Relaxed structures: Si3C

The outermost plane of Si on both faces of a (11-20) film of Si3C was replaced by Ge or Sn. The film has 20 atoms in its cell. They relaxed, at the in-plane lattice that an earlier step gave it.

A (11-20) film of Si3C, about 8 Å thick, relaxed in PBEsol (VASP):
20
Lattice="6.2919 -0.0139 0 -1.7278 5.4642 0 0 0 19.5978" pbc="T T F"
Si -0.683 4.427 5.797
Si 1.525 1.16 6.553
C 3.083 2.086 6.761
Si 3.527 3.847 6.976
Si 0.505 4.451 7.948
Si -0.016 2.187 7.956
Si 4.044 1.359 8.175
C 2.382 4.859 8.186
Si 1.334 1.636 9.799
C 3.206 2.069 9.799
Si 3.18 4.061 9.799
Si -0.836 4.833 9.799
Si 4.044 1.359 11.423
C 2.382 4.859 11.412
Si -0.016 2.187 11.642
Si 0.505 4.451 11.65
Si 3.527 3.847 12.622
C 3.083 2.086 12.837
Si 1.525 1.16 13.045
Si -0.683 4.427 13.801

A (11-20) film of Si3C, about 8 Å thick, with Ge for the outermost Si, relaxed in PBEsol (VASP):
20
Lattice="6.2919 -0.0139 0 -1.7278 5.4642 0 0 0 21.0042" pbc="T T F"
Ge -0.694 4.36 6.389
Si 1.541 1.124 7.286
C 3.084 2.083 7.466
Si 3.5 3.847 7.677
Si -0.006 2.209 8.645
Si 0.508 4.481 8.661
Si 4.055 1.372 8.88
C 2.385 4.871 8.899
Si 1.331 1.655 10.502
C 3.207 2.078 10.502
Si 3.182 4.067 10.502
Si -0.85 4.854 10.502
Si 4.055 1.372 12.124
C 2.385 4.871 12.105
Si 0.508 4.481 12.343
Si -0.006 2.209 12.359
Si 3.5 3.847 13.328
C 3.084 2.083 13.538
Si 1.541 1.124 13.719
Ge -0.694 4.36 14.615

A (11-20) film of Si3C, about 8 Å thick, with Sn for the outermost Si, relaxed in PBEsol (VASP):
20
Lattice="6.2919 -0.0139 0 -1.7278 5.4642 0 0 0 21.0042" pbc="T T F"
Sn -0.686 4.232 6.148
Si 1.568 1.095 7.314
C 3.086 2.087 7.471
Si 3.455 3.855 7.682
Si 0.003 2.233 8.626
Si 0.511 4.526 8.671
Si 4.066 1.39 8.884
C 2.382 4.889 8.916
Si 1.327 1.682 10.502
C 3.207 2.096 10.502
Si 3.182 4.081 10.502
Si -0.871 4.878 10.502
Si 4.066 1.39 12.12
C 2.382 4.889 12.088
Si 0.511 4.526 12.334
Si 0.003 2.233 12.378
Si 3.455 3.855 13.323
C 3.086 2.087 13.533
Si 1.568 1.095 13.691
Sn -0.686 4.232 14.856
